Relaxed structures: CdHgZn2Te4

Films of CdHgZn2Te4 with (010) faces were cut to different thicknesses. Each has the bulk's composition, and bare surfaces. Indices refer to the conventional cell of the ordered crystal (Cm). The in-plane lattice was held at the bulk's, and all atoms relaxed.

CdHgZn2Te4 (Cm), relaxed in HSE06:
{"group": "Cm", "cell": {"a": 16.629, "b": 4.479, "c": 7.778, "beta": 117.6}, "sites": [["Cd", "2a", 0.4965, 0, 0.8273], ["Hg", "2a", 0.2546, 0, 0.9199], ["Te", "2a", 0.1865, 0, 0.5107], ["Te", "2a", 0.1875, 0.5, 0.0315], ["Te", "2a", 0.4293, 0.5, 0.5817], ["Te", "2a", 0.4457, 0, 0.1269], ["Zn", "2a", 0.0031, 0, 0.3396], ["Zn", "2a", 0.2468, 0.5, 0.4124]]}

CdHgZn2Te4 (Cm), relaxed in r2SCAN+D3(BJ)-ATM:
{"group": "Cm", "cell": {"a": 16.508, "b": 4.439, "c": 7.724, "beta": 117.45}, "sites": [["Cd", "2a", 0.4961, 0, 0.8265], ["Hg", "2a", 0.2559, 0, 0.9199], ["Te", "2a", 0.1861, 0, 0.5095], ["Te", "2a", 0.187, 0.5, 0.0323], ["Te", "2a", 0.4281, 0.5, 0.5795], ["Te", "2a", 0.4471, 0, 0.1296], ["Zn", "2a", 0.0035, 0, 0.3411], ["Zn", "2a", 0.2462, 0.5, 0.4116]]}

The (010) surface of CdHgZn2Te4 (Cm), 4.4 Å film, relaxed in HSE06:
16
Lattice="14.7368 0.0074 0 -0.0406 7.7782 0 0 0 15.212" pbc="T T F"
Te 11.977 6.629 6.028
Te 1.09 1.341 6.09
Te 8.398 1.13 6.469
Te 4.795 6.468 6.552
Cd 14.561 6.822 7.029
Zn 10.913 0.934 7.133
Hg 3.527 1.02 7.356
Zn 7.207 6.8 7.481
Zn 14.596 2.915 7.731
Hg 10.875 4.912 7.856
Zn 3.524 4.819 8.079
Cd 7.213 2.929 8.183
Te 12.184 2.582 8.66
Te 1.01 5.016 8.743
Te 8.438 5.234 9.122
Te 4.629 2.737 9.184

The (010) surface of CdHgZn2Te4 (Cm), 4.4 Å film, relaxed in PBEsol:
16
Lattice="14.5733 -0.0006 0 -0.0443 7.6876 0 0 0 15.212" pbc="T T F"
Te 11.842 6.563 6.02
Te 1.07 1.318 6.075
Te 8.311 1.093 6.473
Te 4.745 6.398 6.549
Cd 14.395 6.723 7.044
Zn 10.797 0.923 7.152
Hg 3.479 1.023 7.365
Zn 7.12 6.708 7.505
Zn 14.429 2.863 7.707
Hg 10.744 4.866 7.847
Zn 3.488 4.767 8.06
Cd 7.131 2.879 8.168
Te 12.054 2.554 8.663
Te 1.002 4.937 8.739
Te 8.334 5.162 9.137
Te 4.577 2.72 9.192

The (010) surface of CdHgZn2Te4 (Cm), 4.4 Å film, relaxed in r2SCAN:
16
Lattice="14.7223 -0.0094 0 -0.0494 7.7606 0 0 0 15.212" pbc="T T F"
Te 11.958 6.611 6.011
Te 1.08 1.345 6.079
Te 8.399 1.105 6.48
Te 4.79 6.443 6.57
Cd 14.536 6.788 7.034
Zn 10.907 0.913 7.132
Hg 3.512 1.022 7.366
Zn 7.19 6.776 7.496
Zn 14.576 2.891 7.716
Hg 10.848 4.897 7.846
Zn 3.521 4.798 8.08
Cd 7.2 2.912 8.178
Te 12.176 2.558 8.642
Te 1.013 4.99 8.732
Te 8.416 5.22 9.133
Te 4.622 2.736 9.202

The (010) surface of CdHgZn2Te4 (Cm), 6.6 Å film, relaxed in HSE06:
24
Lattice="14.7368 0.0074 0 -0.0406 7.7782 0 0 0 17.4241" pbc="T T F"
Te 11.915 6.344 6.215
Te 8.419 1.289 6.297
Te 0.86 1.599 6.341
Te 4.691 6.354 6.399
Hg 3.463 0.952 6.909
Cd 14.53 6.885 6.91
Zn 10.872 0.798 6.984
Zn 7.16 6.899 6.993
Te 12.057 2.439 8.712
Zn 0.114 2.526 8.712
Cd 7.542 2.479 8.712
Te 4.696 2.748 8.712
Te 1.083 5.135 8.712
Zn 3.862 5.319 8.712
Te 8.296 5.258 8.712
Hg 11.202 5.284 8.712
Zn 10.872 0.798 10.44
Zn 7.16 6.899 10.431
Hg 3.463 0.952 10.515
Cd 14.53 6.885 10.515
Te 4.691 6.354 11.025
Te 8.419 1.289 11.127
Te 0.86 1.599 11.083
Te 11.915 6.344 11.209

The (010) surface of CdHgZn2Te4 (Cm), 6.6 Å film, relaxed in PBEsol:
24
Lattice="14.5733 -0.0006 0 -0.0443 7.6876 0 0 0 17.4241" pbc="T T F"
Te 11.788 6.263 6.224
Te 8.339 1.25 6.316
Te 0.832 1.599 6.359
Te 4.634 6.277 6.42
Zn 10.761 0.765 7.041
Hg 3.417 0.95 6.96
Cd 14.368 6.806 6.97
Zn 7.069 6.815 7.051
Cd 7.458 2.397 8.712
Te 11.928 2.427 8.712
Zn 0.094 2.479 8.712
Te 4.657 2.753 8.712
Te 1.084 5.048 8.712
Te 8.197 5.157 8.712
Hg 11.06 5.245 8.712
Zn 3.806 5.288 8.712
Zn 10.761 0.765 10.383
Zn 7.069 6.815 10.373
Hg 3.417 0.95 10.464
Cd 14.368 6.806 10.454
Te 4.634 6.277 11.004
Te 8.339 1.25 11.108
Te 0.832 1.599 11.065
Te 11.788 6.263 11.2

The (010) surface of CdHgZn2Te4 (Cm), 6.6 Å film, relaxed in r2SCAN:
24
Lattice="14.7223 -0.0094 0 -0.0494 7.7606 0 0 0 17.4241" pbc="T T F"
Te 11.898 6.323 6.2
Te 8.423 1.251 6.302
Te 0.845 1.612 6.349
Te 4.687 6.334 6.412
Hg 3.447 0.943 6.936
Cd 14.505 6.862 6.939
Zn 10.862 0.767 7.013
Zn 7.139 6.876 7.028
Cd 7.537 2.439 8.712
Te 12.042 2.417 8.712
Zn 0.097 2.512 8.712
Te 4.7 2.762 8.712
Te 1.086 5.112 8.712
Te 8.279 5.225 8.712
Zn 3.852 5.313 8.712
Hg 11.189 5.299 8.712
Zn 10.862 0.767 10.411
Zn 7.139 6.876 10.396
Hg 3.447 0.943 10.488
Cd 14.505 6.862 10.485
Te 4.687 6.334 11.012
Te 8.423 1.251 11.122
Te 0.845 1.612 11.076
Te 11.898 6.323 11.224

The (010) surface of CdHgZn2Te4 (Cm), 8.8 Å film, relaxed in HSE06:
32
Lattice="14.7368 0.0074 0 -0.0406 7.7782 0 0 0 19.6361" pbc="T T F"
Te 11.888 6.448 6.114
Te 0.861 1.535 6.239
Te 8.389 1.254 6.301
Te 4.695 6.351 6.439
Zn 10.844 0.837 7.035
Hg 3.416 0.914 6.998
Cd 14.482 6.878 6.952
Zn 7.127 6.913 7.144
Zn 0.059 2.567 8.525
Hg 11.108 5.24 8.5
Cd 7.496 2.536 8.622
Te 12.048 2.512 8.687
Te 1.062 5.094 8.656
Zn 3.8 5.231 8.655
Te 4.662 2.692 8.773
Te 8.263 5.277 8.847
Te 0.914 1.384 10.789
Te 4.659 6.398 10.949
Te 12.01 6.585 10.863
Te 8.451 1.209 10.98
Zn 11.189 1.346 10.981
Cd 0.107 6.422 11.015
Hg 3.759 1.347 11.136
Zn 7.407 6.46 11.111
Zn 14.516 3.028 12.493
Zn 3.455 4.722 12.601
Hg 10.764 4.807 12.638
Cd 7.134 2.986 12.684
Te 12.084 2.466 13.197
Te 1 5.139 13.335
Te 8.209 5.428 13.397
Te 4.54 2.555 13.522

The (010) surface of CdHgZn2Te4 (Cm), 8.8 Å film, relaxed in PBEsol:
32
Lattice="14.5733 -0.0006 0 -0.0443 7.6876 0 0 0 19.6361" pbc="T T F"
Te 11.758 6.362 6.133
Te 8.309 1.226 6.334
Te 0.828 1.527 6.271
Te 4.639 6.274 6.481
Cd 14.315 6.792 7.021
Zn 10.733 0.802 7.088
Hg 3.364 0.912 7.055
Zn 7.037 6.84 7.204
Zn 0.044 2.521 8.546
Hg 10.974 5.194 8.523
Cd 7.424 2.476 8.646
Te 11.915 2.488 8.697
Te 1.064 5.008 8.669
Zn 3.758 5.19 8.685
Te 4.623 2.686 8.786
Te 8.16 5.199 8.865
Te 0.896 1.355 10.771
Te 11.887 6.529 10.85
Te 4.607 6.332 10.94
Te 8.373 1.164 10.967
Zn 11.067 1.346 10.952
Cd 0.115 6.32 10.99
Hg 3.709 1.351 11.113
Zn 7.308 6.365 11.09
Zn 14.346 2.996 12.432
Zn 3.424 4.646 12.548
Cd 7.05 2.948 12.615
Hg 10.628 4.755 12.581
Te 11.947 2.43 13.155
Te 1 5.07 13.302
Te 8.093 5.371 13.365
Te 4.494 2.518 13.503

The (010) surface of CdHgZn2Te4 (Cm), 8.8 Å film, relaxed in r2SCAN:
32
Lattice="14.7223 -0.0094 0 -0.0494 7.7606 0 0 0 19.6361" pbc="T T F"
Te 11.867 6.425 6.102
Te 0.841 1.543 6.249
Te 8.392 1.225 6.313
Te 4.694 6.328 6.472
Hg 3.389 0.898 7.023
Cd 14.449 6.852 6.986
Zn 10.835 0.806 7.053
Zn 7.11 6.899 7.182
Zn 0.046 2.556 8.533
Hg 11.093 5.239 8.509
Cd 7.499 2.507 8.634
Te 12.033 2.492 8.677
Te 1.068 5.068 8.651
Zn 3.796 5.221 8.68
Te 4.667 2.699 8.768
Te 8.243 5.257 8.858
Te 0.906 1.381 10.778
Te 12.003 6.574 10.868
Te 8.454 1.183 10.985
Zn 11.182 1.336 10.957
Cd 0.113 6.392 11.002
Te 4.648 6.377 10.959
Hg 3.757 1.363 11.127
Zn 7.382 6.431 11.103
Zn 14.496 3.014 12.454
Zn 3.449 4.691 12.583
Hg 10.726 4.773 12.613
Cd 7.113 2.977 12.65
Te 12.08 2.443 13.165
Te 1.006 5.11 13.323
Te 8.177 5.419 13.387
Te 4.531 2.549 13.534

The (010) surface of CdHgZn2Te4 (Cm), 11.1 Å film, relaxed in HSE06:
40
Lattice="14.7368 0.0074 0 -0.0406 7.7782 0 0 0 21.8482" pbc="T T F"
Te 11.862 6.405 6.15
Te 8.401 1.275 6.256
Te 0.791 1.551 6.321
Te 4.672 6.367 6.411
Hg 3.372 0.914 6.928
Zn 10.835 0.817 7.032
Cd 14.45 6.864 6.961
Zn 7.12 6.936 7.055
Cd 7.482 2.531 8.592
Zn 0.032 2.558 8.644
Te 4.656 2.734 8.637
Te 1.062 5.083 8.64
Hg 11.091 5.218 8.559
Te 12.029 2.487 8.709
Zn 3.79 5.264 8.654
Te 8.243 5.268 8.734
Te 8.437 1.201 10.924
Zn 11.14 1.254 10.924
Te 0.894 1.426 10.924
Hg 3.748 1.363 10.924
Te 4.649 6.443 10.924
Cd 0.116 6.461 10.924
Zn 7.364 6.494 10.924
Te 12.01 6.514 10.924
Te 12.029 2.487 13.139
Te 8.243 5.268 13.114
Zn 0.032 2.558 13.204
Te 4.656 2.734 13.211
Te 1.062 5.083 13.209
Zn 3.79 5.264 13.194
Cd 7.482 2.531 13.256
Hg 11.091 5.218 13.289
Zn 10.835 0.817 14.816
Zn 7.12 6.936 14.793
Hg 3.372 0.914 14.92
Cd 14.45 6.864 14.887
Te 4.672 6.367 15.437
Te 0.791 1.551 15.527
Te 8.401 1.275 15.592
Te 11.862 6.405 15.698

The (010) surface of CdHgZn2Te4 (Cm), 11.1 Å film, relaxed in PBEsol:
40
Lattice="14.5733 -0.0006 0 -0.0443 7.6876 0 0 0 21.8482" pbc="T T F"
Te 11.733 6.317 6.18
Te 8.325 1.245 6.301
Te 0.753 1.547 6.371
Te 4.616 6.292 6.464
Hg 3.317 0.911 6.999
Cd 14.282 6.779 7.049
Zn 10.727 0.781 7.104
Zn 7.03 6.864 7.131
Cd 7.405 2.468 8.62
Hg 10.954 5.169 8.588
Zn 0.016 2.519 8.679
Te 11.894 2.458 8.742
Te 4.614 2.727 8.663
Te 1.062 5.001 8.672
Zn 3.744 5.221 8.687
Te 8.138 5.187 8.766
Te 8.355 1.162 10.924
Zn 11.023 1.234 10.924
Te 0.88 1.415 10.924
Hg 3.707 1.351 10.924
Cd 0.13 6.385 10.924
Te 4.597 6.368 10.924
Zn 7.272 6.407 10.924
Te 11.89 6.443 10.924
Te 11.894 2.458 13.106
Te 8.138 5.187 13.082
Zn 0.016 2.519 13.169
Cd 7.405 2.468 13.228
Te 4.614 2.727 13.186
Te 1.062 5.001 13.176
Zn 3.744 5.221 13.161
Hg 10.954 5.169 13.26
Zn 10.727 0.781 14.745
Zn 7.03 6.864 14.718
Hg 3.317 0.911 14.849
Cd 14.282 6.779 14.799
Te 4.616 6.292 15.384
Te 8.325 1.245 15.547
Te 0.753 1.547 15.477
Te 11.733 6.317 15.668

The (010) surface of CdHgZn2Te4 (Cm), 11.1 Å film, relaxed in r2SCAN:
40
Lattice="14.7223 -0.0094 0 -0.0494 7.7606 0 0 0 21.8482" pbc="T T F"
Te 11.841 6.382 6.142
Te 8.409 1.247 6.271
Te 0.767 1.559 6.341
Te 4.672 6.349 6.439
Hg 3.343 0.897 6.957
Cd 14.416 6.836 7.005
Zn 10.828 0.786 7.063
Zn 7.103 6.924 7.095
Cd 7.476 2.501 8.6
Te 4.655 2.74 8.636
Te 1.068 5.06 8.646
Hg 11.068 5.207 8.562
Te 12.015 2.462 8.718
Zn 0.02 2.551 8.659
Te 8.219 5.246 8.746
Zn 3.785 5.252 8.668
Te 8.439 1.173 10.924
Zn 11.132 1.236 10.924
Te 0.888 1.434 10.924
Hg 3.749 1.362 10.924
Cd 0.127 6.448 10.924
Te 4.641 6.42 10.924
Zn 7.343 6.468 10.924
Te 12.006 6.498 10.924
Te 12.015 2.462 13.13
Te 8.219 5.246 13.102
Cd 7.476 2.501 13.248
Zn 0.02 2.551 13.19
Te 4.655 2.74 13.212
Te 1.068 5.06 13.203
Zn 3.785 5.252 13.18
Hg 11.068 5.207 13.286
Zn 10.828 0.786 14.785
Cd 14.416 6.836 14.843
Zn 7.103 6.924 14.753
Hg 3.343 0.897 14.891
Te 4.672 6.349 15.409
Te 0.767 1.559 15.507
Te 8.409 1.247 15.577
Te 11.841 6.382 15.706

The (010) surface of CdHgZn2Te4 (Cm), 11.1 Å film, relaxed in r2SCAN+D3(BJ)-ATM:
40
Lattice="14.6442 -0.0149 0 -0.0521 7.7257 0 0 0 21.8482" pbc="T T F"
Te 11.772 6.333 6.148
Te 8.363 1.25 6.274
Te 0.756 1.565 6.347
Te 4.639 6.309 6.444
Hg 3.325 0.893 6.971
Cd 14.337 6.804 7.018
Zn 10.772 0.771 7.071
Zn 7.061 6.895 7.104
Cd 7.442 2.488 8.608
Te 4.633 2.726 8.648
Hg 11.011 5.175 8.574
Te 11.95 2.442 8.728
Zn 0.016 2.542 8.667
Te 1.061 5.038 8.655
Zn 3.761 5.228 8.676
Te 8.174 5.223 8.756
Te 8.395 1.166 10.924
Zn 11.073 1.222 10.924
Hg 3.729 1.349 10.924
Te 0.883 1.432 10.924
Cd 0.131 6.423 10.924
Te 4.613 6.388 10.924
Zn 7.299 6.439 10.924
Te 11.944 6.461 10.924
Te 11.95 2.442 13.12
Te 8.174 5.223 13.093
Zn 0.016 2.542 13.181
Cd 7.442 2.488 13.24
Te 4.633 2.726 13.2
Te 1.061 5.038 13.193
Zn 3.761 5.228 13.172
Hg 11.011 5.175 13.274
Zn 7.061 6.895 14.745
Zn 10.772 0.771 14.777
Cd 14.337 6.804 14.83
Hg 3.325 0.893 14.877
Te 4.639 6.309 15.404
Te 0.756 1.565 15.501
Te 8.363 1.25 15.574
Te 11.772 6.333 15.7
